Relaxed structures: GdPd2O4

One point defect at a time was put into GdPd2O4: C interstitial; B interstitial. The perfect cell has 28 atoms. Its lattice was held, and the atoms relaxed.

A neutral C interstitial in GdPd2O4 (I41/a), 28-atom cell, spin-polarized, relaxed in PBEsol:
29
Lattice="-2.8742 2.8742 -5.0174 2.8742 -2.8742 -5.0174 -5.7485 -5.7485 0" pbc="T T T"
O -1.127 -0.91 -8.061
C -3.055 -4.326 -7.996
O -4.277 -4.67 -7.819
O -2.227 -3.96 -7.073
O -3.772 -1.779 -7.009
Pd -1.551 -5.766 -6.282
Pd -1.38 -0.019 -6.275
Pd -4.164 0.065 -6.335
Pd -4.299 -5.772 -6.113
O 0.768 -4.001 -5.611
O -0.859 -1.803 -5.56
O -4.848 -3.955 -5.472
Gd -2.825 -2.849 -4.93
Pd -5.385 -1.431 -4.751
O -1.841 -4.91 -4.484
O -3.606 -0.694 -4.526
O -1.689 0.921 -4.502
O -3.976 -6.756 -4.416
Pd -0.048 -4.345 -3.789
Pd -0.022 -1.493 -3.754
Pd -5.72 -4.298 -3.726
O -3.964 -3.706 -3.008
O -1.804 -1.997 -3.035
Gd -3.018 -5.712 -2.538
Gd -2.795 0.069 -2.517
O -6.646 -4.638 -1.955
O 0.851 -1.163 -1.987
O -4.159 -4.721 -0.654
Gd -0.163 -0.171 -0.039

A neutral C interstitial in GdPd2O4 (I41/a), 28-atom cell, spin-polarized, relaxed in r2SCAN:
29
Lattice="-2.8939 2.8939 -5.0445 2.8939 -2.8939 -5.0445 -5.7879 -5.7879 0" pbc="T T T"
C -3.099 -4.37 -8.055
O -1.12 -0.911 -8.107
O -4.313 -4.735 -7.882
O -2.291 -4 -7.123
O -3.795 -1.777 -7.046
Pd -4.181 0.08 -6.372
Pd -1.582 -5.802 -6.314
Pd -1.372 -0.029 -6.307
Pd -4.332 -5.829 -6.147
O 0.788 -4.022 -5.639
O -0.874 -1.828 -5.586
O -4.883 -4.007 -5.5
Gd -2.872 -2.856 -4.955
Pd -5.426 -1.375 -4.774
O -1.854 -4.916 -4.51
O -3.631 -0.677 -4.544
O -1.691 0.91 -4.522
O -3.999 -6.807 -4.438
Pd -0.04 -4.348 -3.81
Pd -0.016 -1.514 -3.775
Pd -5.759 -4.354 -3.741
O -1.811 -2.011 -3.054
O -4.002 -3.732 -3.017
Gd -3.025 -5.741 -2.547
Gd -2.823 0.061 -2.523
O -6.696 -4.686 -1.961
O 0.875 -1.182 -2
O -4.174 -4.74 -0.651
Gd -0.137 -0.172 -0.041

A neutral B interstitial in GdPd2O4 (I41/a), 28-atom cell, spin-polarized, relaxed in PBEsol:
29
Lattice="-2.8742 2.8742 -5.0174 2.8742 -2.8742 -5.0174 -5.7485 -5.7485 0" pbc="T T T"
Pd -2.848 -1.551 -8.756
O -4.72 -4.399 -8.08
O -1.056 -0.971 -8.084
O -1.84 -3.905 -7.049
Gd -5.792 -2.644 -7.009
O -3.619 -1.844 -6.958
Pd -4.224 -5.734 -6.297
Pd -4.212 -0.088 -6.281
Pd -1.282 -0.074 -6.278
O 0.771 -4.123 -5.591
O -4.713 -3.982 -5.468
O -0.675 -1.817 -5.543
O -7.025 -1.605 -5.296
Gd -3.034 2.491 -5.128
Gd -2.674 -2.887 -4.992
O -3.617 -6.721 -4.555
O -3.879 -0.996 -4.515
O -1.617 0.833 -4.511
O -1.826 -5.141 -4.388
B -2.197 -6.606 -4.297
Pd 0.209 -1.489 -3.771
Pd -5.629 -4.312 -3.736
Pd -5.646 -1.394 -3.712
O -1.562 -2.021 -3.051
O -3.858 -3.698 -3.037
Gd -2.724 -0.026 -2.564
O -6.554 -4.646 -1.988
O 1.026 -1.163 -1.976
Pd -4.283 -2.781 -1.342

A neutral B interstitial in GdPd2O4 (I41/a), 28-atom cell, spin-polarized, relaxed in r2SCAN:
29
Lattice="-2.8939 2.8939 -5.0445 2.8939 -2.8939 -5.0445 -5.7879 -5.7879 0" pbc="T T T"
Pd -2.784 -4.292 -8.771
Pd -2.867 -1.564 -8.8
O -4.746 -4.423 -8.135
O -1.063 -0.978 -8.133
O -1.856 -3.933 -7.079
Gd -5.829 -2.671 -7.06
O -3.647 -1.853 -6.994
Pd -4.255 -5.775 -6.326
Pd -4.242 -0.088 -6.315
Pd -1.29 -0.073 -6.315
O 0.784 -4.151 -5.617
O -0.686 -1.827 -5.574
O -4.75 -4.009 -5.498
O -7.07 -1.611 -5.325
Gd -3.049 2.513 -5.159
Gd -2.7 -2.906 -5.015
O -3.623 -6.77 -4.575
O -3.906 -1 -4.536
O -1.63 0.838 -4.536
O -1.841 -5.192 -4.412
B -2.205 -6.653 -4.322
Pd -5.672 -4.341 -3.757
Pd 0.205 -1.499 -3.793
O -1.573 -2.037 -3.068
O -3.888 -3.726 -3.048
Gd -2.747 -0.029 -2.575
O -6.608 -4.674 -2.001
O 1.031 -1.166 -1.987
Pd -4.311 -2.8 -1.35
